Relaxed structures: Ta3CN2

A uniaxial stress strained Ta3CN2 along [100]. Positive strain is tensile. Indices refer to the conventional cell of the ordered crystal (Pmm2). On the hexagonal axes of the simpler crystal in which C and N aren't told apart, [100] is of the type <0001>. The atoms and the rest of the lattice relaxed, so that the only stress is the imposed one.

Ta3CN2 (Pmm2), relaxed in PBEsol (VASP):
{"group": "Pmm2", "cell": {"a": 2.913, "b": 9.001, "c": 5.254}, "sites": [["C", "2g", 0, 0.3001, 0.2994], ["N", "1a", 0, 0, 0.3969], ["N", "1b", 0, 0.5, 0.8858], ["N", "2g", 0, 0.193, 0.8059], ["Ta", "1a", 0, 0, 0.0083], ["Ta", "1b", 0, 0.5, 0.4984], ["Ta", "2h", 0.5, 0.1668, 0.501], ["Ta", "2h", 0.5, 0.3331, 0.999]]}

Ta3CN2 (Pmm2), relaxed in SCAN (VASP):
{"group": "Pmm2", "cell": {"a": 2.911, "b": 9.021, "c": 5.261}, "sites": [["C", "2g", 0, 0.3013, 0.3005], ["N", "1a", 0, 0, 0.3945], ["N", "1b", 0, 0.5, 0.884], ["N", "2g", 0, 0.1917, 0.807], ["Ta", "1a", 0, 0, 0.0079], ["Ta", "1b", 0, 0.5, 0.4984], ["Ta", "2h", 0.5, 0.1674, 0.5001], ["Ta", "2h", 0.5, 0.333, 0.9999]]}

Ta3CN2 (Pmm2), -0.8% uniaxial strain along [100], relaxed in PBEsol (VASP):
{"group": "Pmm2", "cell": {"a": 2.89, "b": 9.017, "c": 5.262}, "sites": [["C", "2g", 0, 0.3004, 0.2996], ["N", "1a", 0, 0, 0.3963], ["N", "1b", 0, 0.5, 0.8857], ["N", "2g", 0, 0.1928, 0.8061], ["Ta", "1a", 0, 0, 0.008], ["Ta", "1b", 0, 0.5, 0.4986], ["Ta", "2h", 0.5, 0.1669, 0.501], ["Ta", "2h", 0.5, 0.3331, 0.999]]}

Ta3CN2 (Pmm2), -1.6% uniaxial strain along [100], relaxed in PBEsol (VASP):
{"group": "Pmm2", "cell": {"a": 2.867, "b": 9.033, "c": 5.271}, "sites": [["C", "2g", 0, 0.3008, 0.2999], ["N", "1a", 0, 0, 0.3957], ["N", "1b", 0, 0.5, 0.8857], ["N", "2g", 0, 0.1927, 0.8062], ["Ta", "1a", 0, 0, 0.0078], ["Ta", "1b", 0, 0.5, 0.4988], ["Ta", "2h", 0.5, 0.1669, 0.501], ["Ta", "2h", 0.5, 0.333, 0.9989]]}

Ta3CN2 (Pmm2), -2.4% uniaxial strain along [100], relaxed in PBEsol (VASP):
{"group": "Pmm2", "cell": {"a": 2.844, "b": 9.05, "c": 5.28}, "sites": [["C", "2g", 0, 0.3011, 0.3001], ["N", "1a", 0, 0, 0.3951], ["N", "1b", 0, 0.5, 0.8856], ["N", "2g", 0, 0.1926, 0.8063], ["Ta", "1a", 0, 0, 0.0077], ["Ta", "1b", 0, 0.5, 0.499], ["Ta", "2h", 0.5, 0.1669, 0.501], ["Ta", "2h", 0.5, 0.333, 0.9989]]}

Ta3CN2 (Pmm2), -2.4% uniaxial strain along [100], relaxed in SCAN (VASP):
{"group": "Pmm2", "cell": {"a": 2.841, "b": 9.066, "c": 5.286}, "sites": [["C", "2g", 0, 0.3021, 0.3012], ["N", "1a", 0, 0, 0.3926], ["N", "1b", 0, 0.5, 0.8842], ["N", "2g", 0, 0.1919, 0.8071], ["Ta", "1a", 0, 0, 0.0067], ["Ta", "1b", 0, 0.5, 0.4992], ["Ta", "2h", 0.5, 0.1674, 0.5003], ["Ta", "2h", 0.5, 0.3331, 0.0001]]}

Ta3CN2 (Pmm2), -2.4% uniaxial strain along [100], other dimensions held, relaxed in PBEsol (VASP):
{"group": "Pmm2", "cell": {"a": 2.844, "b": 9.001, "c": 5.254}, "sites": [["C", "2g", 0, 0.3007, 0.2997], ["N", "1a", 0, 0, 0.396], ["N", "1b", 0, 0.5, 0.8859], ["N", "2g", 0, 0.1929, 0.8061], ["Ta", "1a", 0, 0, 0.008], ["Ta", "1b", 0, 0.5, 0.4986], ["Ta", "2h", 0.5, 0.1669, 0.5012], ["Ta", "2h", 0.5, 0.3331, 0.9988]]}
